Relaxed structures: As2Se3

In As2Se3, one Se atom in 24 (site 1 of 3) was replaced by S, Cl or Te. All runs used one cell of 40 atoms, in which the atoms and the lattice relaxed.

As2Se3 (P21/c), relaxed in optPBE-vdW (VASP):
{"group": "P2_1/c", "cell": {"a": 4.384, "b": 10.248, "c": 13.052, "beta": 109.15}, "sites": [["As", "4e", 0.096, 0.6754, 0.987], ["As", "4e", 0.3637, 0.695, 0.2636], ["Se", "4e", 0.1325, 0.1184, 0.0975], ["Se", "4e", 0.3116, 0.5929, 0.8444], ["Se", "4e", 0.4461, 0.2049, 0.8792]]}

As2Se3 (P21/c), relaxed in HSE06+D3(BJ) (our DFT code):
{"group": "P2_1/c", "cell": {"a": 4.117, "b": 9.628, "c": 12.644, "beta": 108.48}, "sites": [["As", "4e", 0.1005, 0.6725, 0.9903], ["As", "4e", 0.3624, 0.6957, 0.2627], ["Se", "4e", 0.1261, 0.1149, 0.0982], ["Se", "4e", 0.3203, 0.5847, 0.8466], ["Se", "4e", 0.4323, 0.199, 0.8788]]}

S substituting for Se (site 1 of 3) in As2Se3 (P21/c), 1 in 24, relaxed in r2SCAN+D3(BJ) (our DFT code):
40
Lattice="8.6854 -0.0114 -0.0022 0.0143 -9.9708 0.0091 -0.0943 0.0117 -12.0398" pbc="T T T"
As 8.109 -6.762 -11.884
As 3.739 -6.739 -11.911
Se 4.402 -8.784 -10.87
S 0.038 -8.656 -10.844
Se 1.824 -1.988 -10.562
Se 6.161 -2.006 -10.561
Se 2.233 -5.9 -10.197
Se 6.581 -5.905 -10.192
As 1.549 -8.016 -9.271
As 5.965 -8.013 -9.205
As 0.418 -3.002 -8.854
As 4.764 -3.021 -8.847
Se 4.156 -0.913 -7.857
Se 8.498 -0.908 -7.862
Se 0.213 -6.993 -7.503
Se 4.564 -7.012 -7.49
Se 1.976 -3.792 -7.188
Se 6.332 -3.796 -7.182
As 2.647 -1.751 -6.144
As 6.993 -1.749 -6.143
As 1.61 -8.225 -5.912
As 5.957 -8.227 -5.885
Se 2.279 -6.182 -4.862
Se 6.622 -6.186 -4.832
Se 4.035 -2.975 -4.545
Se 8.383 -2.968 -4.54
Se 0.114 -9.062 -4.185
Se 4.445 -9.071 -4.178
As 3.834 -6.964 -3.189
As 8.202 -6.968 -3.181
As 2.636 -1.967 -2.828
As 6.992 -1.954 -2.816
Se 2.027 -4.074 -1.837
Se 6.388 -4.07 -1.837
Se 2.441 -7.974 -1.468
Se 6.818 -7.986 -1.452
Se 4.206 -1.196 -1.166
Se 8.55 -1.185 -1.138
As 0.531 -3.227 -0.117
As 4.874 -3.241 -0.126

S substituting for Se (site 1 of 3) in As2Se3 (P21/c), 1 in 24, relaxed in rVV10 (our DFT code):
40
Lattice="8.6256 -0.0231 -0.0049 0.0276 -9.9804 0.0068 -0.0901 0.0088 -12.3596" pbc="T T T"
As 8.126 -6.764 -12.18
As 3.79 -6.731 -12.209
Se 4.403 -8.855 -11.16
S 0.064 -8.71 -11.127
Se 1.825 -2.002 -10.856
Se 6.13 -2.026 -10.857
Se 2.253 -5.872 -10.432
Se 6.561 -5.881 -10.432
As 1.612 -8.069 -9.503
As 5.998 -8.065 -9.43
As 4.667 -3.066 -9.106
As 0.354 -3.041 -9.114
Se 4.12 -0.881 -8.103
Se 8.432 -0.882 -8.111
Se 0.222 -7.013 -7.692
Se 4.534 -7.04 -7.682
Se 1.946 -3.855 -7.385
Se 6.271 -3.864 -7.381
As 2.574 -1.737 -6.331
As 6.89 -1.741 -6.332
As 1.671 -8.258 -6.048
As 5.986 -8.265 -6.025
Se 2.3 -6.137 -4.989
Se 6.609 -6.146 -4.962
Se 4.016 -2.972 -4.68
Se 8.333 -2.974 -4.676
Se 0.136 -9.112 -4.263
Se 4.442 -9.126 -4.256
As 8.226 -6.952 -3.25
As 3.891 -6.94 -3.256
As 2.553 -1.94 -2.924
As 6.883 -1.931 -2.91
Se 2.004 -4.124 -1.921
Se 6.333 -4.125 -1.922
Se 2.433 -7.975 -1.5
Se 6.776 -7.994 -1.483
Se 4.164 -1.151 -1.205
Se 8.477 -1.147 -1.169
As 4.783 -3.272 -0.152
As 0.475 -3.256 -0.139

S substituting for Se (site 1 of 3) in As2Se3 (P21/c), 1 in 24, relaxed in optPBE-vdW (VASP):
40
Lattice="8.7696 -0.0179 -0.0071 0.0216 -10.2236 0.0092 -0.0886 0.012 -12.3035" pbc="T T T"
As 3.821 -6.908 -12.153
As 8.231 -6.935 -12.125
Se 4.454 -9.02 -11.109
S 0.049 -8.878 -11.076
Se 1.852 -2.067 -10.806
Se 6.23 -2.084 -10.808
Se 2.268 -6.057 -10.396
Se 6.652 -6.068 -10.393
As 1.604 -8.237 -9.465
As 6.063 -8.239 -9.397
As 0.395 -3.097 -9.06
As 4.782 -3.118 -9.055
Se 4.206 -0.946 -8.056
Se 8.59 -0.945 -8.065
Se 0.224 -7.194 -7.655
Se 4.614 -7.22 -7.645
Se 2 -3.899 -7.349
Se 6.397 -3.906 -7.345
As 2.646 -1.793 -6.302
As 7.036 -1.794 -6.304
As 1.666 -8.438 -6.021
As 6.054 -8.445 -5.996
Se 2.312 -6.33 -4.967
Se 6.695 -6.339 -4.939
Se 4.078 -3.027 -4.659
Se 8.47 -3.025 -4.656
Se 0.12 -9.285 -4.252
Se 4.493 -9.298 -4.247
As 3.915 -7.126 -3.25
As 8.324 -7.134 -3.244
As 2.63 -2.001 -2.902
As 7.03 -1.991 -2.892
Se 2.052 -4.172 -1.904
Se 6.453 -4.171 -1.907
Se 2.472 -8.153 -1.492
Se 6.891 -8.17 -1.475
Se 4.25 -1.22 -1.197
Se 8.635 -1.213 -1.169
As 4.891 -3.33 -0.153
As 0.507 -3.315 -0.141

S substituting for Se (site 1 of 3) in As2Se3 (P21/c), 1 in 24, relaxed in HSE06+D3(BJ) (our DFT code):
40
Lattice="8.2311 -0.0102 -0.0012 0.0127 -9.62 0.008 -0.0908 0.0101 -11.96" pbc="T T T"
As 3.579 -6.464 -11.841
As 7.717 -6.497 -11.812
Se 4.151 -8.513 -10.789
S 0.016 -8.392 -10.757
Se 1.776 -1.894 -10.509
Se 5.889 -1.911 -10.508
Se 2.1 -5.624 -10.113
Se 6.214 -5.631 -10.113
As 1.513 -7.752 -9.178
As 5.69 -7.746 -9.114
As 0.352 -2.913 -8.825
As 4.469 -2.929 -8.82
Se 3.957 -0.814 -7.82
Se 8.071 -0.81 -7.824
Se 0.155 -6.726 -7.436
Se 4.268 -6.744 -7.426
Se 1.892 -3.698 -7.153
Se 6.017 -3.702 -7.149
As 2.472 -1.654 -6.096
As 6.59 -1.654 -6.094
As 1.561 -7.972 -5.876
As 5.678 -7.972 -5.855
Se 2.141 -5.925 -4.816
Se 6.254 -5.928 -4.79
Se 3.873 -2.891 -4.531
Se 7.993 -2.889 -4.526
Se 0.084 -8.81 -4.141
Se 4.193 -8.818 -4.135
As 3.679 -6.702 -3.138
As 7.813 -6.706 -3.13
As 2.453 -1.883 -2.838
As 6.583 -1.87 -2.825
Se 1.943 -3.999 -1.839
Se 6.073 -3.995 -1.838
Se 2.264 -7.714 -1.443
Se 6.405 -7.725 -1.428
Se 4.006 -1.116 -1.172
Se 8.122 -1.105 -1.139
As 0.47 -3.152 -0.108
As 4.584 -3.161 -0.117

S substituting for Se (site 1 of 3) in As2Se3 (P21/c), 1 in 24, relaxed in LDA (CP2K) (doubtful: it relaxed to a cell whose proportions differ from the given one's by over 8%):
40
Lattice="7.8869 -0.023 0.0014 0.0269 -9.5556 0.003 -0.0907 0.0039 -12.1315" pbc="T T T"
As 3.554 -6.389 -11.931
As 7.518 -6.438 -11.898
Se 3.949 -8.52 -10.897
S -0.007 -8.387 -10.855
Se 1.729 -1.936 -10.73
Se 5.667 -1.95 -10.727
Se 1.979 -5.568 -10.188
Se 5.912 -5.585 -10.189
As 1.557 -7.772 -9.255
As 5.555 -7.77 -9.192
As 0.229 -2.965 -9.011
As 4.175 -2.983 -9.005
Se 3.843 -0.797 -8.007
Se 7.789 -0.8 -8.013
Se 4.076 -6.755 -7.471
Se 0.132 -6.728 -7.476
Se 1.841 -3.732 -7.312
Se 5.795 -3.74 -7.307
As 2.253 -1.607 -6.27
As 6.202 -1.613 -6.268
As 1.619 -7.965 -5.878
As 5.567 -7.971 -5.859
Se 2.042 -5.837 -4.833
Se 5.976 -5.848 -4.804
Se 3.734 -2.831 -4.663
Se 7.682 -2.84 -4.659
Se 0.039 -8.775 -4.13
Se 3.977 -8.79 -4.129
As 3.651 -6.602 -3.132
As 7.609 -6.614 -3.118
As 2.243 -1.809 -2.932
As 6.201 -1.807 -2.918
Se 1.915 -3.999 -1.936
Se 5.864 -4.003 -1.935
Se 2.156 -7.624 -1.4
Se 6.129 -7.648 -1.382
Se 3.873 -1.062 -1.243
Se 7.814 -1.068 -1.204
As 0.344 -3.18 -0.191
As 4.28 -3.187 -0.197

Cl substituting for Se (site 1 of 3) in As2Se3 (P21/c), 1 in 24, relaxed in r2SCAN+D3(BJ) (our DFT code):
40
Lattice="8.6625 -0.0069 0.0599 0.0088 -9.9295 -0.0091 -0.1904 -0.0119 -12.1493" pbc="T T T"
As 3.613 -6.703 -12.054
As 7.893 -6.791 -12.008
Se 4.261 -8.749 -10.979
Cl -0.159 -8.65 -11.014
Se 1.697 -1.961 -10.676
Se 6.041 -2.008 -10.648
Se 2.032 -5.828 -10.406
Se 6.459 -5.915 -10.259
As 5.776 -8.01 -9.247
As 2.055 -7.755 -9.011
As 0.346 -2.989 -8.926
As 4.661 -3.026 -8.911
Se 4.103 -0.916 -7.889
Se 8.4 -0.901 -7.859
Se 4.262 -7.066 -7.604
Se 0.327 -6.981 -7.504
Se 1.913 -3.785 -7.26
Se 6.231 -3.827 -7.257
As 2.585 -1.762 -6.18
As 6.896 -1.786 -6.162
As 5.985 -8.257 -5.887
As 1.599 -8.258 -5.835
Se 2.259 -6.184 -4.862
Se 6.591 -6.189 -4.917
Se 3.971 -2.992 -4.579
Se 8.315 -2.986 -4.558
Se 4.469 -9.051 -4.18
Se 0.039 -9.041 -4.167
As 3.852 -6.927 -3.206
As 8.113 -6.918 -3.153
As 2.607 -1.971 -2.835
As 6.946 -1.977 -2.81
Se 2.007 -4.071 -1.82
Se 6.351 -4.082 -1.804
Se 2.438 -7.933 -1.504
Se 6.656 -7.918 -1.487
Se 4.184 -1.194 -1.178
Se 8.495 -1.185 -1.131
As 0.506 -3.2 -0.108
As 4.84 -3.223 -0.095

Cl substituting for Se (site 1 of 3) in As2Se3 (P21/c), 1 in 24, relaxed in rVV10 (our DFT code):
40
Lattice="8.585 -0.0143 0.0495 0.0172 -9.9353 -0.0095 -0.1719 -0.0119 -12.4829" pbc="T T T"
As 3.645 -6.701 -12.36
As 7.925 -6.777 -12.328
Se 4.254 -8.819 -11.267
Cl -0.076 -8.713 -11.299
Se 1.726 -1.973 -10.987
Se 6.024 -2.022 -10.961
Se 2.034 -5.796 -10.651
Se 6.458 -5.886 -10.522
As 5.823 -8.054 -9.495
As 2.034 -7.802 -9.254
As 4.571 -3.07 -9.191
As 0.297 -3.017 -9.201
Se 4.082 -0.885 -8.148
Se 8.342 -0.859 -8.125
Se 4.269 -7.059 -7.816
Se 0.268 -7.003 -7.693
Se 6.182 -3.897 -7.482
Se 1.894 -3.845 -7.474
As 6.799 -1.775 -6.371
As 2.519 -1.745 -6.378
As 1.635 -8.281 -5.979
As 5.991 -8.305 -6.015
Se 2.25 -6.124 -5.003
Se 6.542 -6.149 -5.045
Se 3.961 -2.985 -4.724
Se 8.273 -2.984 -4.708
Se 4.414 -9.098 -4.266
Se 0.042 -9.077 -4.246
As 3.873 -6.89 -3.278
As 8.114 -6.88 -3.219
As 6.838 -1.952 -2.919
As 2.528 -1.94 -2.938
Se 2.002 -4.12 -1.901
Se 6.301 -4.134 -1.896
Se 2.394 -7.934 -1.541
Se 6.601 -7.914 -1.511
Se 4.147 -1.142 -1.225
Se 8.421 -1.143 -1.18
As 0.461 -3.229 -0.131
As 4.75 -3.25 -0.127

Cl substituting for Se (site 1 of 3) in As2Se3 (P21/c), 1 in 24, relaxed in optPBE-vdW (VASP):
40
Lattice="8.7313 -0.0146 0.054 0.0174 -10.1813 -0.0119 -0.1816 -0.0151 -12.4336" pbc="T T T"
As 8.01 -6.967 -12.273
As 3.687 -6.876 -12.323
Cl -0.124 -8.886 -11.268
Se 4.302 -8.993 -11.247
Se 6.102 -2.086 -10.916
Se 1.732 -2.042 -10.94
Se 2.063 -5.976 -10.636
Se 6.524 -6.087 -10.484
As 5.853 -8.242 -9.469
As 2.102 -7.967 -9.228
As 0.324 -3.082 -9.149
As 4.673 -3.123 -9.137
Se 4.15 -0.951 -8.101
Se 8.487 -0.937 -8.074
Se 4.288 -7.264 -7.803
Se 0.34 -7.192 -7.658
Se 1.934 -3.896 -7.438
Se 6.292 -3.939 -7.443
As 2.579 -1.806 -6.35
As 6.933 -1.834 -6.337
As 6.071 -8.501 -5.983
As 1.663 -8.473 -5.942
Se 6.641 -6.354 -5.041
Se 2.293 -6.329 -4.976
Se 4.01 -3.047 -4.704
Se 8.393 -3.049 -4.685
Se 0.036 -9.255 -4.237
Se 4.506 -9.28 -4.237
As 3.929 -7.081 -3.269
As 8.221 -7.071 -3.222
As 2.597 -2.012 -2.916
As 6.977 -2.022 -2.893
Se 2.035 -4.175 -1.884
Se 6.411 -4.188 -1.873
Se 2.458 -8.11 -1.538
Se 6.718 -8.089 -1.514
Se 4.224 -1.22 -1.217
Se 8.574 -1.217 -1.172
As 0.485 -3.289 -0.13
As 4.849 -3.314 -0.123

Cl substituting for Se (site 1 of 3) in As2Se3 (P21/c), 1 in 24, relaxed in HSE06+D3(BJ) (our DFT code):
40
Lattice="8.1963 -0.0119 0.0535 0.0143 -9.5804 0.0007 -0.1717 0.0006 -12.0662" pbc="T T T"
As 3.458 -6.425 -11.969
As 7.519 -6.495 -11.934
Se 4.033 -8.467 -10.881
Cl -0.141 -8.351 -10.907
Se 1.677 -1.854 -10.618
Se 5.789 -1.905 -10.589
Se 1.891 -5.541 -10.332
Se 6.098 -5.614 -10.189
As 5.508 -7.705 -9.136
As 1.932 -7.475 -8.93
As 0.303 -2.892 -8.898
As 4.377 -2.927 -8.885
Se 3.924 -0.811 -7.848
Se 7.981 -0.807 -7.818
Se 3.936 -6.746 -7.57
Se 0.206 -6.699 -7.41
Se 1.848 -3.686 -7.227
Se 5.92 -3.749 -7.228
As 2.424 -1.658 -6.132
As 6.502 -1.709 -6.116
As 5.757 -8.066 -5.802
As 1.557 -7.999 -5.802
Se 6.223 -5.97 -4.852
Se 2.098 -5.915 -4.813
Se 3.823 -2.908 -4.565
Se 7.936 -2.914 -4.544
Se 4.16 -8.808 -4.161
Se 0.047 -8.794 -4.09
As 3.682 -6.665 -3.165
As 7.752 -6.659 -3.086
As 2.44 -1.882 -2.847
As 6.542 -1.899 -2.825
Se 1.942 -3.991 -1.825
Se 6.036 -4.011 -1.807
Se 2.246 -7.672 -1.478
Se 6.271 -7.678 -1.45
Se 3.997 -1.109 -1.183
Se 8.072 -1.111 -1.141
As 0.461 -3.125 -0.101
As 4.552 -3.143 -0.085

Cl substituting for Se (site 1 of 3) in As2Se3 (P21/c), 1 in 24, relaxed in LDA (CP2K) (doubtful: it relaxed to a cell whose proportions differ from the given one's by over 8%):
40
Lattice="7.7585 0.0025 -0.005 -0.0027 -9.5232 0.0083 -0.0789 0.0099 -12.2353" pbc="T T T"
As 3.545 -6.375 -12.058
As 7.452 -6.342 -12.047
Cl 0.019 -8.407 -10.959
Se 3.877 -8.489 -10.943
Se 1.686 -1.953 -10.848
Se 5.59 -1.967 -10.839
Se 1.859 -5.518 -10.375
Se 5.834 -5.533 -10.329
As 5.484 -7.694 -9.23
As 0.186 -2.986 -9.096
As 4.062 -2.99 -9.104
As 1.932 -7.566 -9.034
Se 3.788 -0.782 -8.071
Se 7.638 -0.783 -8.101
Se 3.885 -6.663 -7.639
Se 0.149 -6.693 -7.495
Se 5.685 -3.765 -7.428
Se 1.821 -3.724 -7.396
As 2.167 -1.588 -6.34
As 6.066 -1.6 -6.35
As 1.623 -7.933 -5.859
As 5.617 -8.073 -5.755
Se 5.823 -5.798 -4.851
Se 1.961 -5.79 -4.826
Se 3.668 -2.783 -4.721
Se 7.558 -2.806 -4.717
Se 7.64 -8.743 -4.212
Se 3.87 -8.762 -4.135
As 3.624 -6.528 -3.143
As 7.45 -6.49 -3.103
As 2.163 -1.762 -2.962
As 6.056 -1.786 -2.963
Se 1.87 -3.97 -1.976
Se 5.75 -3.995 -1.958
Se 2.065 -7.577 -1.44
Se 5.944 -7.554 -1.417
Se 3.801 -1.039 -1.265
Se 7.653 -1.033 -1.255
As 0.278 -3.204 -0.212
As 4.155 -3.17 -0.196

Te substituting for Se (site 1 of 3) in As2Se3 (P21/c), 1 in 24, relaxed in r2SCAN+D3(BJ) (our DFT code):
40
Lattice="8.7114 0.0357 0.0179 -0.044 -10.0508 -0.013 -0.1259 -0.0172 -12.1015" pbc="T T T"
As 3.702 -6.78 -11.957
As 8.009 -6.712 -11.985
Te 0.054 -9.001 -10.969
Se 4.379 -8.825 -10.914
Se 1.74 -2.092 -10.636
Se 6.1 -2.043 -10.633
Se 2.193 -5.948 -10.241
Se 6.522 -5.918 -10.239
As 1.699 -8.048 -9.165
As 5.952 -8.037 -9.248
As 0.356 -3.082 -8.888
As 4.709 -3.038 -8.897
Se 4.103 -0.926 -7.91
Se 8.461 -0.929 -7.891
Se 0.215 -7.075 -7.503
Se 4.568 -7.028 -7.507
Se 1.942 -3.824 -7.225
Se 6.275 -3.808 -7.228
As 2.601 -1.768 -6.192
As 6.949 -1.765 -6.184
As 1.593 -8.27 -5.878
As 5.95 -8.257 -5.909
Se 2.257 -6.218 -4.854
Se 6.619 -6.202 -4.89
Se 3.991 -2.979 -4.579
Se 8.335 -2.985 -4.58
Se 0.074 -9.11 -4.177
Se 4.45 -9.086 -4.183
As 3.848 -6.971 -3.2
As 8.165 -6.958 -3.197
As 6.928 -1.992 -2.865
As 2.601 -1.972 -2.85
Se 1.998 -4.087 -1.864
Se 6.324 -4.09 -1.854
Se 2.448 -7.977 -1.471
Se 6.754 -7.948 -1.483
Se 4.159 -1.191 -1.173
Se 8.508 -1.2 -1.221
As 0.469 -3.268 -0.161
As 4.829 -3.24 -0.134

Te substituting for Se (site 1 of 3) in As2Se3 (P21/c), 1 in 24, relaxed in rVV10 (our DFT code):
40
Lattice="8.6451 0.0516 0.0156 -0.062 -10.0533 -0.0105 -0.1211 -0.014 -12.4273" pbc="T T T"
As 3.735 -6.747 -12.252
As 8.019 -6.663 -12.278
Te 0.089 -9.057 -11.261
Se 4.373 -8.872 -11.203
Se 1.713 -2.115 -10.935
Se 6.042 -2.048 -10.932
Se 2.182 -5.902 -10.48
Se 6.494 -5.865 -10.474
As 5.987 -8.065 -9.476
As 1.766 -8.079 -9.392
As 4.587 -3.069 -9.156
As 0.261 -3.122 -9.144
Se 4.037 -0.876 -8.162
Se 8.363 -0.87 -8.142
Se 0.21 -7.091 -7.691
Se 4.54 -7.035 -7.689
Se 1.889 -3.876 -7.42
Se 6.189 -3.851 -7.422
As 2.499 -1.737 -6.385
As 6.816 -1.723 -6.377
As 1.647 -8.293 -6.013
As 5.975 -8.274 -6.037
Se 2.26 -6.161 -4.982
Se 6.593 -6.137 -5.014
Se 3.946 -2.957 -4.717
Se 8.261 -2.949 -4.72
Se 0.095 -9.153 -4.251
Se 4.434 -9.123 -4.255
As 3.888 -6.929 -3.264
As 8.179 -6.906 -3.26
As 6.782 -1.937 -2.971
As 2.49 -1.926 -2.948
Se 1.948 -4.122 -1.956
Se 6.248 -4.115 -1.947
Se 2.422 -7.959 -1.493
Se 6.706 -7.92 -1.505
Se 8.399 -1.12 -1.267
Se 4.084 -1.126 -1.206
As 0.376 -3.29 -0.199
As 4.713 -3.257 -0.167

Te substituting for Se (site 1 of 3) in As2Se3 (P21/c), 1 in 24, relaxed in optPBE-vdW (VASP):
40
Lattice="8.7914 0.0452 0.0139 -0.0544 -10.2985 -0.0132 -0.121 -0.0176 -12.3674" pbc="T T T"
As 3.769 -6.94 -12.202
As 8.127 -6.869 -12.23
Te 0.067 -9.237 -11.21
Se 4.426 -9.049 -11.153
Se 1.748 -2.158 -10.882
Se 6.152 -2.11 -10.879
Se 2.208 -6.101 -10.445
Se 6.59 -6.065 -10.445
As 1.755 -8.264 -9.359
As 6.047 -8.246 -9.445
As 0.318 -3.171 -9.094
As 4.714 -3.128 -9.105
Se 4.136 -0.952 -8.108
Se 8.535 -0.947 -8.089
Se 0.218 -7.273 -7.66
Se 4.615 -7.217 -7.662
Se 1.954 -3.928 -7.388
Se 6.328 -3.908 -7.391
As 2.586 -1.808 -6.349
As 6.973 -1.797 -6.343
As 1.641 -8.476 -5.99
As 6.041 -8.457 -6.019
Se 2.276 -6.359 -4.961
Se 6.68 -6.336 -4.996
Se 4.022 -3.03 -4.693
Se 8.405 -3.026 -4.695
Se 4.489 -9.299 -4.254
Se 0.075 -9.327 -4.247
As 3.914 -7.123 -3.261
As 8.275 -7.103 -3.259
As 2.582 -2.002 -2.924
As 6.948 -2.014 -2.942
Se 2.01 -4.179 -1.928
Se 6.383 -4.176 -1.92
Se 2.466 -8.151 -1.492
Se 6.818 -8.115 -1.506
Se 8.576 -1.203 -1.256
Se 4.188 -1.206 -1.204
As 0.43 -3.348 -0.187
As 4.834 -3.319 -0.16

Te substituting for Se (site 1 of 3) in As2Se3 (P21/c), 1 in 24, relaxed in HSE06+D3(BJ) (our DFT code):
40
Lattice="8.2438 0.0256 0.0164 -0.0315 -9.6833 -0.013 -0.1173 -0.0165 -12.025" pbc="T T T"
As 3.528 -6.504 -11.888
As 7.612 -6.426 -11.915
Te 0.021 -8.707 -10.887
Se 4.115 -8.548 -10.824
Se 1.72 -1.992 -10.588
Se 5.843 -1.949 -10.585
Se 2.037 -5.667 -10.166
Se 6.146 -5.636 -10.158
As 5.676 -7.762 -9.156
As 1.64 -7.768 -9.079
As 0.31 -2.979 -8.866
As 4.432 -2.946 -8.871
Se 3.927 -0.824 -7.873
Se 8.052 -0.827 -7.856
Se 0.139 -6.789 -7.439
Se 4.272 -6.748 -7.435
Se 1.876 -3.725 -7.196
Se 5.98 -3.713 -7.195
As 2.447 -1.669 -6.145
As 6.561 -1.665 -6.139
As 1.536 -8.004 -5.856
As 5.662 -8.001 -5.876
Se 2.107 -5.955 -4.808
Se 6.238 -5.947 -4.837
Se 3.848 -2.904 -4.571
Se 7.961 -2.905 -4.573
Se 0.045 -8.852 -4.143
Se 4.176 -8.835 -4.145
As 3.676 -6.714 -3.146
As 7.77 -6.704 -3.143
As 2.437 -1.891 -2.866
As 6.53 -1.911 -2.884
Se 1.927 -4.011 -1.866
Se 6.026 -4.016 -1.859
Se 2.251 -7.719 -1.442
Se 6.341 -7.697 -1.449
Se 3.975 -1.112 -1.182
Se 8.091 -1.12 -1.238
As 0.42 -3.179 -0.156
As 4.551 -3.164 -0.13

Te substituting for Se (site 1 of 3) in As2Se3 (P21/c), 1 in 24, relaxed in LDA (CP2K) (doubtful: it relaxed to a cell whose proportions differ from the given one's by over 8%):
40
Lattice="7.8989 0.0899 0.0143 -0.1041 -9.6333 0.0008 -0.1091 -0.0006 -12.2067" pbc="T T T"
As 3.501 -6.376 -11.963
As 7.421 -6.255 -11.985
Te 0.037 -8.716 -11.02
Se 3.949 -8.51 -10.929
Se 1.582 -2.03 -10.803
Se 5.539 -1.951 -10.802
Se 1.886 -5.6 -10.234
Se 5.846 -5.538 -10.216
As 1.716 -7.779 -9.168
As 5.575 -7.741 -9.224
As 4.053 -2.969 -9.051
As 0.096 -3.033 -9.042
Se 3.716 -0.771 -8.065
Se 7.665 -0.743 -8.042
Se 0.127 -6.812 -7.486
Se 4.082 -6.731 -7.463
Se 1.747 -3.742 -7.35
Se 5.678 -3.701 -7.346
As 2.143 -1.596 -6.327
As 6.083 -1.559 -6.318
As 5.56 -7.951 -5.852
As 1.603 -7.989 -5.846
Se 5.962 -5.8 -4.857
Se 1.991 -5.847 -4.83
Se 3.628 -2.805 -4.703
Se 7.572 -2.761 -4.703
Se 0.019 -8.805 -4.114
Se 3.982 -8.754 -4.107
As 3.643 -6.556 -3.132
As 7.57 -6.513 -3.13
As 2.128 -1.791 -2.962
As 6.048 -1.773 -2.986
Se 1.817 -3.987 -1.972
Se 5.767 -3.955 -1.959
Se 2.149 -7.582 -1.395
Se 6.059 -7.518 -1.399
Se 7.681 -0.973 -1.317
Se 3.736 -1.016 -1.247
As 0.19 -3.195 -0.261
As 4.169 -3.156 -0.228
